Relaxed structures: YBa2Ag3O6

Hydrostatic pressure was applied to YBa2Ag3O6. The atoms and the lattice relaxed at each pressure.

YBa2Ag3O6 (P4/mmm), unstable to distortion according to a learned potential, relaxed in r2SCAN-L (VASP):
{"group": "P4/mmm", "cell": {"a": 4.069, "c": 12.445}, "sites": [["Ag", "1d", 0.5, 0.5, 0.5], ["Ag", "2h", 0.5, 0.5, 0.1331], ["Ba", "2g", 0, 0, 0.2958], ["O", "2h", 0.5, 0.5, 0.3363], ["O", "4i", 0, 0.5, 0.1126], ["Y", "1a", 0, 0, 0]]}

YBa2Ag3O6 (P4/mmm), at 4 GPa, relaxed in r2SCAN (VASP):
{"group": "P4/mmm", "cell": {"a": 4.031, "c": 12.084}, "sites": [["Ag", "1d", 0.5, 0.5, 0.5], ["Ag", "2h", 0.5, 0.5, 0.1303], ["Ba", "2g", 0, 0, 0.2977], ["O", "2h", 0.5, 0.5, 0.3346], ["O", "4i", 0, 0.5, 0.1155], ["Y", "1a", 0, 0, 0]]}

YBa2Ag3O6 (P4/mmm), at 4 GPa, relaxed in PBEsol (VASP):
{"group": "P4/mmm", "cell": {"a": 4.003, "c": 11.938}, "sites": [["Ag", "1d", 0.5, 0.5, 0.5], ["Ag", "2h", 0.5, 0.5, 0.1304], ["Ba", "2g", 0, 0, 0.2981], ["O", "2h", 0.5, 0.5, 0.3339], ["O", "4i", 0, 0.5, 0.1163], ["Y", "1a", 0, 0, 0]]}

YBa2Ag3O6 (P4/mmm), at 4 GPa, relaxed in r2SCAN-L (VASP):
{"group": "P4/mmm", "cell": {"a": 4.036, "c": 12.125}, "sites": [["Ag", "1d", 0.5, 0.5, 0.5], ["Ag", "2h", 0.5, 0.5, 0.1314], ["Ba", "2g", 0, 0, 0.2972], ["O", "2h", 0.5, 0.5, 0.3341], ["O", "4i", 0, 0.5, 0.1148], ["Y", "1a", 0, 0, 0]]}

YBa2Ag3O6 (P4/mmm), at 8 GPa, relaxed in r2SCAN (VASP):
{"group": "P4/mmm", "cell": {"a": 4.002, "c": 11.84}, "sites": [["Ag", "1d", 0.5, 0.5, 0.5], ["Ag", "2h", 0.5, 0.5, 0.1291], ["Ba", "2g", 0, 0, 0.2992], ["O", "2h", 0.5, 0.5, 0.3328], ["O", "4i", 0, 0.5, 0.1172], ["Y", "1a", 0, 0, 0]]}

YBa2Ag3O6 (P4/mmm), at 8 GPa, relaxed in PBEsol (VASP):
{"group": "P4/mmm", "cell": {"a": 3.975, "c": 11.696}, "sites": [["Ag", "1d", 0.5, 0.5, 0.5], ["Ag", "2h", 0.5, 0.5, 0.1289], ["Ba", "2g", 0, 0, 0.2998], ["O", "2h", 0.5, 0.5, 0.3321], ["O", "4i", 0, 0.5, 0.1181], ["Y", "1a", 0, 0, 0]]}

YBa2Ag3O6 (P4/mmm), at 8 GPa, relaxed in r2SCAN-L (VASP):
{"group": "P4/mmm", "cell": {"a": 4.007, "c": 11.863}, "sites": [["Ag", "1d", 0.5, 0.5, 0.5], ["Ag", "2h", 0.5, 0.5, 0.1298], ["Ba", "2g", 0, 0, 0.2988], ["O", "2h", 0.5, 0.5, 0.3322], ["O", "4i", 0, 0.5, 0.1168], ["Y", "1a", 0, 0, 0]]}

YBa2Ag3O6 (P4/mmm), at 12 GPa, relaxed in r2SCAN (VASP):
{"group": "P4/mmm", "cell": {"a": 3.976, "c": 11.636}, "sites": [["Ag", "1d", 0.5, 0.5, 0.5], ["Ag", "2h", 0.5, 0.5, 0.1279], ["Ba", "2g", 0, 0, 0.3008], ["O", "2h", 0.5, 0.5, 0.3314], ["O", "4i", 0, 0.5, 0.1187], ["Y", "1a", 0, 0, 0]]}

YBa2Ag3O6 (P4/mmm), at 12 GPa, relaxed in PBEsol (VASP):
{"group": "P4/mmm", "cell": {"a": 3.951, "c": 11.489}, "sites": [["Ag", "1d", 0.5, 0.5, 0.5], ["Ag", "2h", 0.5, 0.5, 0.1273], ["Ba", "2g", 0, 0, 0.3015], ["O", "2h", 0.5, 0.5, 0.3305], ["O", "4i", 0, 0.5, 0.1199], ["Y", "1a", 0, 0, 0]]}

YBa2Ag3O6 (P4/mmm), at 12 GPa, relaxed in r2SCAN-L (VASP):
{"group": "P4/mmm", "cell": {"a": 3.981, "c": 11.647}, "sites": [["Ag", "1d", 0.5, 0.5, 0.5], ["Ag", "2h", 0.5, 0.5, 0.1283], ["Ba", "2g", 0, 0, 0.3006], ["O", "2h", 0.5, 0.5, 0.3307], ["O", "4i", 0, 0.5, 0.1185], ["Y", "1a", 0, 0, 0]]}

YBa2Ag3O6 (P4/mmm), at 16 GPa, relaxed in r2SCAN (VASP):
{"group": "P4/mmm", "cell": {"a": 3.952, "c": 11.46}, "sites": [["Ag", "1d", 0.5, 0.5, 0.5], ["Ag", "2h", 0.5, 0.5, 0.1268], ["Ba", "2g", 0, 0, 0.3024], ["O", "2h", 0.5, 0.5, 0.3301], ["O", "4i", 0, 0.5, 0.1202], ["Y", "1a", 0, 0, 0]]}

YBa2Ag3O6 (P4/mmm), at 16 GPa, relaxed in PBEsol (VASP):
{"group": "P4/mmm", "cell": {"a": 3.928, "c": 11.312}, "sites": [["Ag", "1d", 0.5, 0.5, 0.5], ["Ag", "2h", 0.5, 0.5, 0.126], ["Ba", "2g", 0, 0, 0.3032], ["O", "2h", 0.5, 0.5, 0.3291], ["O", "4i", 0, 0.5, 0.1215], ["Y", "1a", 0, 0, 0]]}

YBa2Ag3O6 (P4/mmm), at 16 GPa, relaxed in r2SCAN-L (VASP):
{"group": "P4/mmm", "cell": {"a": 3.957, "c": 11.458}, "sites": [["Ag", "1d", 0.5, 0.5, 0.5], ["Ag", "2h", 0.5, 0.5, 0.1267], ["Ba", "2g", 0, 0, 0.3022], ["O", "2h", 0.5, 0.5, 0.3292], ["O", "4i", 0, 0.5, 0.1202], ["Y", "1a", 0, 0, 0]]}
